Crystal record: Mo2NbSi2 (P4/mbm)

This crystal was built from Ti2NbSi2 (P4/mbm) by replacing Ti by Mo.

Method
r2SCAN: meta-GGA DFT, gave the structure
HSE06: hybrid DFT, relaxed for itself
PBEsol: plane-wave DFT, relaxed for itself
SevenNet-l3i5: machine-learned potential, relaxed for itself

Computing times, on virtual CPUs of a shared AMD EPYC server
Method | k-points | One run
r2SCAN | 5×5×10 | 48 s on 1 CPU
PBEsol | 5×5×10 | 26 s on 1 CPU
r2SCAN+SOC | 5×5×10 | 51 s on 2 CPUs
HSE12 | 5×5×10 | 57 s on 6 CPUs
HSE06 | 5×5×10 | 50 s on 6 CPUs
SevenNet-l3i5 | n/a | under 1 s on 1 CPU
One run is the wall time to compute the 10-atom cell from scratch, at fixed geometry with those k-points, plus any analysis of its bands, orbitals and charges, which differs between methods.

A machine-learned potential finds that this structure, once disturbed, distorts and gains at least 11 meV per atom. HSE06 tends to make a metal's bands too wide and its moments too large, so a GGA is often nearer to measurement. The density of states is a broadened average over interpolated bands, and can be 20% or more from the value at the Fermi level itself.

Properties
Property | Method and value
Formation energy (eV/atom) | r2SCAN gives −0.370, HSE06 gives −0.393, PBEsol gives −0.419, SevenNet-l3i5 gives −0.397
Volume per atom (Å³) | r2SCAN gives 14.78, HSE06 gives 14.59, PBEsol gives 14.59, SevenNet-l3i5 gives 15.17
Bulk modulus (GPa) | PBEsol gives 226, SevenNet-l3i5 gives 213
Density of states at E_F (states/eV per atom) | r2SCAN gives 0.66, HSE06 gives 0.53, PBEsol gives 0.71
Shear modulus (GPa) | PBEsol gives 93, SevenNet-l3i5 gives 71
Debye temperature from elasticity (K) | PBEsol gives 472, SevenNet-l3i5 gives 418

It has no band gap in r2SCAN, and the states at the Fermi level are mainly Mo d and Nb d. It has none in HSE12 or HSE06 either.

Stability
At 0 K, PBEsol finds it unstable, with imaginary vibration at the zone centre (down to 95i cm⁻¹).

Structure
data_Mo2NbSi2
_symmetry_space_group_name_H-M 'P4/mbm'
_symmetry_Int_Tables_number 127
_cell_length_a 6.735
_cell_length_b 6.735
_cell_length_c 3.258
_cell_angle_alpha 90
_cell_angle_beta 90
_cell_angle_gamma 90
loop_
_atom_site_label
_atom_site_fract_x
_atom_site_fract_y
_atom_site_fract_z
Si1 0.1319 0.3681 0.5
Mo1 0.3393 0.1607 0
Nb1 0 0 0.5